Relaxed structures: BP

In BP, one P atom in 36 was replaced by Cl or Sb. All runs used one cell of 72 atoms, in which the atoms and the lattice relaxed.

BP (P63mc), relaxed in GAM (VASP):
{"group": "P6_3mc", "cell": {"a": 3.175, "c": 5.262}, "sites": [["B", "2b", "1/3", "2/3", 0.9999], ["P", "2b", "1/3", "2/3", 0.6259]]}

BP (P63mc), relaxed in r2SCAN+D3(BJ)-ATM (our DFT code):
{"group": "P6_3mc", "cell": {"a": 3.181, "c": 5.28}, "sites": [["B", "2b", "1/3", "2/3", 0], ["P", "2b", "1/3", "2/3", 0.6258]]}

BP (P63mc), relaxed in CAM-B3LYP+SOC (our DFT code):
{"group": "P6_3mc", "cell": {"a": 3.189, "c": 5.288}, "sites": [["B", "2b", "1/3", "2/3", 0.0001], ["P", "2b", "1/3", "2/3", 0.6257]]}

Cl substituting for P in BP (P63mc), 1 in 36, relaxed in r2SCAN (our DFT code):
{"group": "P3m1", "cell": {"a": 9.612, "c": 10.6}, "sites": [["B", "1a", 0, 0, 0.0045], ["B", "1a", 0, 0, 0.5126], ["B", "1b", "1/3", "2/3", 0.0003], ["B", "1b", "1/3", "2/3", 0.4999], ["B", "1c", "2/3", "1/3", 0.4989], ["B", "1c", "2/3", "1/3", 0.9997], ["B", "3d", 0.1107, 0.5553, 0.2495], ["B", "3d", 0.1113, 0.5556, 0.7498], ["B", "3d", 0.1115, 0.2229, 0.7517], ["B", "3d", 0.1303, 0.2605, 0.2412], ["B", "3d", 0.4439, 0.222, 0.249], ["B", "3d", 0.4445, 0.2223, 0.7492], ["B", "6e", 0.0003, 0.3336, 0.4999], ["B", "6e", 0.3342, 0.0005, 0.999], ["Cl", "1a", 0, 0, 0.3313], ["P", "1a", 0, 0, 0.8151], ["P", "1b", "1/3", "2/3", 0.3128], ["P", "1b", "1/3", "2/3", 0.8131], ["P", "1c", "2/3", "1/3", 0.3119], ["P", "1c", "2/3", "1/3", 0.8124], ["P", "3d", 0.1108, 0.5554, 0.0629], ["P", "3d", 0.1115, 0.5557, 0.563], ["P", "3d", 0.1123, 0.2246, 0.5648], ["P", "3d", 0.113, 0.2259, 0.0625], ["P", "3d", 0.4443, 0.2222, 0.0622], ["P", "3d", 0.4446, 0.2223, 0.5621], ["P", "6e", 0.3341, 0.0004, 0.8127], ["P", "6e", 0.3352, 0.0004, 0.3131]]}

Cl substituting for P in BP (P63mc), 1 in 36, relaxed in PBEsol (our DFT code):
{"group": "P3m1", "cell": {"a": 9.573, "c": 10.549}, "sites": [["B", "1a", 0, 0, 0.0037], ["B", "1a", 0, 0, 0.5109], ["B", "1b", "1/3", "2/3", 0.0003], ["B", "1b", "1/3", "2/3", 0.5], ["B", "1c", "2/3", "1/3", 0.4991], ["B", "1c", "2/3", "1/3", 0.9998], ["B", "3d", 0.1108, 0.5554, 0.2496], ["B", "3d", 0.1113, 0.2226, 0.7512], ["B", "3d", 0.1113, 0.5557, 0.75], ["B", "3d", 0.1279, 0.2558, 0.2429], ["B", "3d", 0.4443, 0.2222, 0.2491], ["B", "3d", 0.4446, 0.2223, 0.7494], ["B", "6e", 0.0001, 0.3337, 0.5001], ["B", "6e", 0.3341, 0.0005, 0.9992], ["Cl", "1a", 0, 0, 0.325], ["P", "1a", 0, 0, 0.8146], ["P", "1b", "1/3", "2/3", 0.3129], ["P", "1b", "1/3", "2/3", 0.8132], ["P", "1c", "2/3", "1/3", 0.3121], ["P", "1c", "2/3", "1/3", 0.8126], ["P", "3d", 0.1109, 0.5554, 0.063], ["P", "3d", 0.1116, 0.5558, 0.5631], ["P", "3d", 0.1123, 0.2245, 0.5639], ["P", "3d", 0.1127, 0.2253, 0.0624], ["P", "3d", 0.4444, 0.2222, 0.0624], ["P", "3d", 0.4447, 0.2224, 0.5623], ["P", "6e", 0.334, 0.0004, 0.8126], ["P", "6e", 0.3358, 0.001, 0.3135]]}

Cl substituting for P in BP (P63mc), 1 in 36, relaxed in GAM (VASP):
{"group": "P3m1", "cell": {"a": 9.568, "c": 10.546}, "sites": [["B", "1a", 0, 0, 0.0039], ["B", "1a", 0, 0, 0.5126], ["B", "1b", "1/3", "2/3", 0.4998], ["B", "1b", "1/3", "2/3", 0], ["B", "1c", "2/3", "1/3", 0.4989], ["B", "1c", "2/3", "1/3", 0.9996], ["B", "3d", 0.111, 0.5555, 0.2493], ["B", "3d", 0.1113, 0.5557, 0.7497], ["B", "3d", 0.1115, 0.223, 0.7518], ["B", "3d", 0.131, 0.262, 0.2405], ["B", "3d", 0.4442, 0.2221, 0.2489], ["B", "3d", 0.4446, 0.2223, 0.7491], ["B", "6e", 0.0003, 0.3337, 0.5], ["B", "6e", 0.3344, 0.0006, 0.9988], ["Cl", "1a", 0, 0, 0.3358], ["P", "1a", 0, 0, 0.8151], ["P", "1b", "1/3", "2/3", 0.313], ["P", "1b", "1/3", "2/3", 0.8131], ["P", "1c", "2/3", "1/3", 0.3119], ["P", "1c", "2/3", "1/3", 0.8124], ["P", "3d", 0.1108, 0.5554, 0.0627], ["P", "3d", 0.1115, 0.5557, 0.563], ["P", "3d", 0.1125, 0.225, 0.5655], ["P", "3d", 0.1131, 0.2262, 0.062], ["P", "3d", 0.4443, 0.2222, 0.0623], ["P", "3d", 0.4446, 0.2223, 0.5621], ["P", "6e", 0.3342, 0.0004, 0.8127], ["P", "6e", 0.3358, 0.0003, 0.3131]]}

Cl substituting for P in BP (P63mc), 1 in 36, relaxed in r2SCAN+D3(BJ)-ATM (our DFT code):
{"group": "P3m1", "cell": {"a": 9.583, "c": 10.569}, "sites": [["B", "1a", 0, 0, 0.0044], ["B", "1a", 0, 0, 0.5123], ["B", "1b", "1/3", "2/3", 0.0003], ["B", "1b", "1/3", "2/3", 0.4999], ["B", "1c", "2/3", "1/3", 0.499], ["B", "1c", "2/3", "1/3", 0.9997], ["B", "3d", 0.1107, 0.5553, 0.2495], ["B", "3d", 0.1113, 0.5557, 0.7498], ["B", "3d", 0.1114, 0.2229, 0.7516], ["B", "3d", 0.13, 0.2601, 0.2414], ["B", "3d", 0.444, 0.222, 0.249], ["B", "3d", 0.4446, 0.2223, 0.7492], ["B", "6e", 0.0002, 0.3336, 0.4999], ["B", "6e", 0.3342, 0.0005, 0.999], ["Cl", "1a", 0, 0, 0.331], ["P", "1a", 0, 0, 0.8151], ["P", "1b", "1/3", "2/3", 0.3129], ["P", "1b", "1/3", "2/3", 0.8132], ["P", "1c", "2/3", "1/3", 0.3119], ["P", "1c", "2/3", "1/3", 0.8124], ["P", "3d", 0.1108, 0.5554, 0.0629], ["P", "3d", 0.1115, 0.5557, 0.563], ["P", "3d", 0.1123, 0.2246, 0.5647], ["P", "3d", 0.1129, 0.2258, 0.0625], ["P", "3d", 0.4443, 0.2222, 0.0623], ["P", "3d", 0.4446, 0.2223, 0.5621], ["P", "6e", 0.3341, 0.0004, 0.8127], ["P", "6e", 0.3353, 0.0005, 0.3132]]}

Cl substituting for P in BP (P63mc), 1 in 36, relaxed in HSE06 (our DFT code):
{"group": "P3m1", "cell": {"a": 9.59, "c": 10.565}, "sites": [["B", "1a", 0, 0, 0.0041], ["B", "1a", 0, 0, 0.5122], ["B", "1b", "1/3", "2/3", 0.0005], ["B", "1b", "1/3", "2/3", 0.4999], ["B", "1c", "2/3", "1/3", 0.499], ["B", "1c", "2/3", "1/3", 0], ["B", "3d", 0.1104, 0.5552, 0.2497], ["B", "3d", 0.1113, 0.5556, 0.7499], ["B", "3d", 0.1115, 0.2229, 0.7515], ["B", "3d", 0.1295, 0.259, 0.2419], ["B", "3d", 0.4441, 0.222, 0.2492], ["B", "3d", 0.4445, 0.2223, 0.7493], ["B", "6e", 0.0003, 0.3337, 0.5], ["B", "6e", 0.3341, 0.0004, 0.9992], ["Cl", "1a", 0, 0, 0.3297], ["P", "1a", 0, 0, 0.8145], ["P", "1b", "1/3", "2/3", 0.3128], ["P", "1b", "1/3", "2/3", 0.8131], ["P", "1c", "2/3", "1/3", 0.3117], ["P", "1c", "2/3", "1/3", 0.8124], ["P", "3d", 0.1107, 0.5553, 0.063], ["P", "3d", 0.1115, 0.5557, 0.5629], ["P", "3d", 0.1122, 0.2245, 0.5644], ["P", "3d", 0.1128, 0.2256, 0.0625], ["P", "3d", 0.4443, 0.2222, 0.0623], ["P", "3d", 0.4446, 0.2223, 0.562], ["P", "6e", 0.334, 0.0003, 0.8126], ["P", "6e", 0.3353, 0.0004, 0.313]]}

Sb substituting for P in BP (P63mc), 1 in 36, relaxed in r2SCAN (our DFT code):
{"group": "P3m1", "cell": {"a": 9.615, "c": 10.636}, "sites": [["B", "1a", 0, 0, 0.0017], ["B", "1a", 0, 0, 0.5188], ["B", "1b", "1/3", "2/3", 0.0002], ["B", "1b", "1/3", "2/3", 0.4999], ["B", "1c", "2/3", "1/3", 0.4993], ["B", "1c", "2/3", "1/3", 0.9997], ["B", "3d", 0.1106, 0.5553, 0.2503], ["B", "3d", 0.1112, 0.5556, 0.7497], ["B", "3d", 0.1121, 0.2242, 0.7529], ["B", "3d", 0.1213, 0.2426, 0.2438], ["B", "3d", 0.4438, 0.2219, 0.2496], ["B", "3d", 0.4444, 0.2222, 0.7493], ["B", "6e", 0.0004, 0.3332, 0.4999], ["B", "6e", 0.3346, 0.0004, 0.9989], ["P", "1a", 0, 0, 0.8145], ["P", "1b", "1/3", "2/3", 0.3129], ["P", "1b", "1/3", "2/3", 0.8129], ["P", "1c", "2/3", "1/3", 0.3123], ["P", "1c", "2/3", "1/3", 0.8123], ["P", "3d", 0.1109, 0.5554, 0.063], ["P", "3d", 0.1112, 0.5556, 0.5628], ["P", "3d", 0.112, 0.2241, 0.5673], ["P", "3d", 0.1128, 0.2256, 0.0604], ["P", "3d", 0.4443, 0.2222, 0.0626], ["P", "3d", 0.4445, 0.2222, 0.5622], ["P", "6e", 0.0014, 0.3367, 0.3122], ["P", "6e", 0.3344, 0.0003, 0.813], ["Sb", "1a", 0, 0, 0.3147]]}

Sb substituting for P in BP (P63mc), 1 in 36, relaxed in PBEsol (our DFT code):
{"group": "P3m1", "cell": {"a": 9.58, "c": 10.593}, "sites": [["B", "1a", 0, 0, 0.0017], ["B", "1a", 0, 0, 0.5195], ["B", "1b", "1/3", "2/3", 0.0002], ["B", "1b", "1/3", "2/3", 0.4998], ["B", "1c", "2/3", "1/3", 0.4993], ["B", "1c", "2/3", "1/3", 0.9998], ["B", "3d", 0.1107, 0.5553, 0.2502], ["B", "3d", 0.1113, 0.5556, 0.7496], ["B", "3d", 0.1121, 0.2242, 0.753], ["B", "3d", 0.1214, 0.2429, 0.2436], ["B", "3d", 0.4438, 0.2219, 0.2497], ["B", "3d", 0.4445, 0.2222, 0.7492], ["B", "6e", 0.0004, 0.3332, 0.4999], ["B", "6e", 0.3347, 0.0005, 0.9989], ["P", "1a", 0, 0, 0.8144], ["P", "1b", "1/3", "2/3", 0.3129], ["P", "1b", "1/3", "2/3", 0.8129], ["P", "1c", "2/3", "1/3", 0.3123], ["P", "1c", "2/3", "1/3", 0.8124], ["P", "3d", 0.1109, 0.5554, 0.063], ["P", "3d", 0.1112, 0.5556, 0.5628], ["P", "3d", 0.1122, 0.2244, 0.5674], ["P", "3d", 0.1127, 0.2255, 0.0601], ["P", "3d", 0.4444, 0.2222, 0.0626], ["P", "3d", 0.4445, 0.2222, 0.5621], ["P", "6e", 0.0012, 0.3367, 0.3123], ["P", "6e", 0.3345, 0.0004, 0.813], ["Sb", "1a", 0, 0, 0.3149]]}

Sb substituting for P in BP (P63mc), 1 in 36, relaxed in GAM (VASP):
{"group": "P3m1", "cell": {"a": 9.566, "c": 10.569}, "sites": [["B", "1a", 0, 0, 0.0016], ["B", "1a", 0, 0, 0.5184], ["B", "1b", "1/3", "2/3", 0], ["B", "1b", "1/3", "2/3", 0.4998], ["B", "1c", "2/3", "1/3", 0.4994], ["B", "1c", "2/3", "1/3", 0.9997], ["B", "3d", 0.1109, 0.5555, 0.25], ["B", "3d", 0.1113, 0.5556, 0.7496], ["B", "3d", 0.1119, 0.2239, 0.7528], ["B", "3d", 0.1213, 0.2426, 0.2438], ["B", "3d", 0.4439, 0.222, 0.2496], ["B", "3d", 0.4445, 0.2222, 0.7494], ["B", "6e", 0.0004, 0.3333, 0.4999], ["B", "6e", 0.3346, 0.0004, 0.999], ["P", "1a", 0, 0, 0.8145], ["P", "1b", "1/3", "2/3", 0.3129], ["P", "1b", "1/3", "2/3", 0.8129], ["P", "1c", "2/3", "1/3", 0.3125], ["P", "1c", "2/3", "1/3", 0.8125], ["P", "3d", 0.1109, 0.5554, 0.063], ["P", "3d", 0.1113, 0.5556, 0.5629], ["P", "3d", 0.112, 0.224, 0.5672], ["P", "3d", 0.1128, 0.2255, 0.0605], ["P", "3d", 0.4444, 0.2222, 0.0627], ["P", "3d", 0.4445, 0.2222, 0.5624], ["P", "6e", 0.0012, 0.3366, 0.3123], ["P", "6e", 0.3344, 0.0003, 0.813], ["Sb", "1a", 0, 0, 0.3142]]}

Sb substituting for P in BP (P63mc), 1 in 36, relaxed in r2SCAN+D3(BJ)-ATM (our DFT code):
{"group": "P3m1", "cell": {"a": 9.586, "c": 10.605}, "sites": [["B", "1a", 0, 0, 0.0017], ["B", "1a", 0, 0, 0.5189], ["B", "1b", "1/3", "2/3", 0.0002], ["B", "1b", "1/3", "2/3", 0.4999], ["B", "1c", "2/3", "1/3", 0.4993], ["B", "1c", "2/3", "1/3", 0.9997], ["B", "3d", 0.1106, 0.5553, 0.2502], ["B", "3d", 0.1112, 0.5556, 0.7497], ["B", "3d", 0.1121, 0.2242, 0.7529], ["B", "3d", 0.1213, 0.2427, 0.2437], ["B", "3d", 0.4438, 0.2219, 0.2496], ["B", "3d", 0.4444, 0.2222, 0.7493], ["B", "6e", 0.0004, 0.3332, 0.4999], ["B", "6e", 0.3346, 0.0004, 0.9989], ["P", "1a", 0, 0, 0.8145], ["P", "1b", "1/3", "2/3", 0.3129], ["P", "1b", "1/3", "2/3", 0.8129], ["P", "1c", "2/3", "1/3", 0.3123], ["P", "1c", "2/3", "1/3", 0.8123], ["P", "3d", 0.1109, 0.5554, 0.063], ["P", "3d", 0.1112, 0.5556, 0.5628], ["P", "3d", 0.1121, 0.2241, 0.5673], ["P", "3d", 0.1128, 0.2256, 0.0603], ["P", "3d", 0.4443, 0.2222, 0.0626], ["P", "3d", 0.4445, 0.2222, 0.5622], ["P", "6e", 0.0013, 0.3367, 0.3122], ["P", "6e", 0.3344, 0.0003, 0.813], ["Sb", "1a", 0, 0, 0.3147]]}

Sb substituting for P in BP (P63mc), 1 in 36, relaxed in HSE06 (our DFT code):
{"group": "P3m1", "cell": {"a": 9.589, "c": 10.6}, "sites": [["B", "1a", 0, 0, 0.0017], ["B", "1a", 0, 0, 0.5189], ["B", "1b", "1/3", "2/3", 0.0002], ["B", "1b", "1/3", "2/3", 0.4999], ["B", "1c", "2/3", "1/3", 0.4994], ["B", "1c", "2/3", "1/3", 0.9998], ["B", "3d", 0.1106, 0.5553, 0.2503], ["B", "3d", 0.1112, 0.5556, 0.7497], ["B", "3d", 0.1121, 0.2242, 0.753], ["B", "3d", 0.1213, 0.2425, 0.2438], ["B", "3d", 0.4438, 0.2219, 0.2497], ["B", "3d", 0.4445, 0.2222, 0.7493], ["B", "6e", 0.0004, 0.3332, 0.5], ["B", "6e", 0.3346, 0.0004, 0.9989], ["P", "1a", 0, 0, 0.8143], ["P", "1b", "1/3", "2/3", 0.3129], ["P", "1b", "1/3", "2/3", 0.8129], ["P", "1c", "2/3", "1/3", 0.3123], ["P", "1c", "2/3", "1/3", 0.8123], ["P", "3d", 0.1109, 0.5554, 0.063], ["P", "3d", 0.1112, 0.5556, 0.5628], ["P", "3d", 0.1121, 0.2241, 0.5673], ["P", "3d", 0.1128, 0.2256, 0.0602], ["P", "3d", 0.4444, 0.2222, 0.0626], ["P", "3d", 0.4445, 0.2222, 0.5621], ["P", "6e", 0.0013, 0.3367, 0.3122], ["P", "6e", 0.3345, 0.0003, 0.8129], ["Sb", "1a", 0, 0, 0.3146]]}

Sb substituting for P in BP (P63mc), 1 in 36, relaxed in CAM-B3LYP+SOC (our DFT code):
{"group": "P3m1", "cell": {"a": 9.608, "c": 10.622}, "sites": [["B", "1a", 0, 0, 0.0017], ["B", "1a", 0, 0, 0.5179], ["B", "1b", "1/3", "2/3", 0.0002], ["B", "1b", "1/3", "2/3", 0.4999], ["B", "1c", "2/3", "1/3", 0.4994], ["B", "1c", "2/3", "1/3", 0.9998], ["B", "3d", 0.1106, 0.5553, 0.2502], ["B", "3d", 0.1112, 0.5556, 0.7498], ["B", "3d", 0.1121, 0.2241, 0.7528], ["B", "3d", 0.1209, 0.2418, 0.2441], ["B", "3d", 0.4438, 0.2219, 0.2496], ["B", "3d", 0.4444, 0.2222, 0.7494], ["B", "6e", 0.0004, 0.3333, 0.5], ["B", "6e", 0.3345, 0.0003, 0.999], ["P", "1a", 0, 0, 0.8144], ["P", "1b", "1/3", "2/3", 0.3128], ["P", "1b", "1/3", "2/3", 0.8129], ["P", "1c", "2/3", "1/3", 0.3123], ["P", "1c", "2/3", "1/3", 0.8123], ["P", "3d", 0.1109, 0.5554, 0.0629], ["P", "3d", 0.1112, 0.5556, 0.5628], ["P", "3d", 0.1119, 0.2239, 0.5672], ["P", "3d", 0.1128, 0.2257, 0.0605], ["P", "3d", 0.4443, 0.2222, 0.0625], ["P", "3d", 0.4445, 0.2222, 0.5622], ["P", "6e", 0.0014, 0.3368, 0.3121], ["P", "6e", 0.3344, 0.0003, 0.813], ["Sb", "1a", 0, 0, 0.3144]]}
